Relaxed structures: Co2PtPdSi2

A uniaxial stress strained Co2PtPdSi2 along [001]. Positive strain is tensile. The atoms and the rest of the lattice relaxed, so that the only stress is the imposed one.

Co2PtPdSi2 (P-4m2), relaxed in PBEsol (CP2K):
{"group": "P-4m2", "cell": {"a": 3.866, "c": 5.41}, "sites": [["Co", "1c", 0.5, 0.5, 0.5], ["Co", "1d", 0, 0, 0.5], ["Pd", "1b", 0.5, 0.5, 0], ["Pt", "1a", 0, 0, 0], ["Si", "2g", 0, 0.5, 0.7156]]}

Co2PtPdSi2 (P-4m2), +1.5% uniaxial strain along [001], relaxed in PBE (VASP):
{"group": "P-4m2", "cell": {"a": 3.889, "c": 5.541}, "sites": [["Co", "1c", 0.5, 0.5, 0.5], ["Co", "1d", 0, 0, 0.5], ["Pd", "1b", 0.5, 0.5, 0], ["Pt", "1a", 0, 0, 0], ["Si", "2g", 0, 0.5, 0.7175]]}

Co2PtPdSi2 (P-4m2), +1.5% uniaxial strain along [001], relaxed in PBEsol (CP2K):
{"group": "P-4m2", "cell": {"a": 3.851, "c": 5.491}, "sites": [["Co", "1c", 0.5, 0.5, 0.5], ["Co", "1d", 0, 0, 0.5], ["Pd", "1b", 0.5, 0.5, 0], ["Pt", "1a", 0, 0, 0], ["Si", "2g", 0, 0.5, 0.7161]]}

Co2PtPdSi2 (P-4m2), +3% uniaxial strain along [001], relaxed in PBE (VASP):
{"group": "P-4m2", "cell": {"a": 3.875, "c": 5.623}, "sites": [["Co", "1c", 0.5, 0.5, 0.5], ["Co", "1d", 0, 0, 0.5], ["Pd", "1b", 0.5, 0.5, 0], ["Pt", "1a", 0, 0, 0], ["Si", "2g", 0, 0.5, 0.7178]]}

Co2PtPdSi2 (P-4m2), +3% uniaxial strain along [001], relaxed in PBEsol (CP2K):
{"group": "P-4m2", "cell": {"a": 3.837, "c": 5.572}, "sites": [["Co", "1c", 0.5, 0.5, 0.5], ["Co", "1d", 0, 0, 0.5], ["Pd", "1b", 0.5, 0.5, 0], ["Pt", "1a", 0, 0, 0], ["Si", "2g", 0, 0.5, 0.7166]]}

Co2PtPdSi2 (P-4m2), +4.5% uniaxial strain along [001], relaxed in PBE (VASP):
{"group": "P-4m2", "cell": {"a": 3.861, "c": 5.705}, "sites": [["Co", "1c", 0.5, 0.5, 0.5], ["Co", "1d", 0, 0, 0.5], ["Pd", "1b", 0.5, 0.5, 0], ["Pt", "1a", 0, 0, 0], ["Si", "2g", 0, 0.5, 0.7182]]}

Co2PtPdSi2 (P-4m2), +4.5% uniaxial strain along [001], relaxed in PBEsol (CP2K):
{"group": "P-4m2", "cell": {"a": 3.824, "c": 5.654}, "sites": [["Co", "1c", 0.5, 0.5, 0.5], ["Co", "1d", 0, 0, 0.5], ["Pd", "1b", 0.5, 0.5, 0], ["Pt", "1a", 0, 0, 0], ["Si", "2g", 0, 0.5, 0.7171]]}

Co2PtPdSi2 (P-4m2), +4.5% uniaxial strain along [001], other dimensions held, relaxed in PBE (VASP):
{"group": "P-4m2", "cell": {"a": 3.903, "c": 5.705}, "sites": [["Co", "1c", 0.5, 0.5, 0.5], ["Co", "1d", 0, 0, 0.5], ["Pd", "1b", 0.5, 0.5, 0], ["Pt", "1a", 0, 0, 0], ["Si", "2g", 0, 0.5, 0.7184]]}

Co2PtPdSi2 (P-4m2), +4.5% uniaxial strain along [001], other dimensions held, relaxed in PBEsol (CP2K):
{"group": "P-4m2", "cell": {"a": 3.866, "c": 5.654}, "sites": [["Co", "1c", 0.5, 0.5, 0.5], ["Co", "1d", 0, 0, 0.5], ["Pd", "1b", 0.5, 0.5, 0], ["Pt", "1a", 0, 0, 0], ["Si", "2g", 0, 0.5, 0.7172]]}
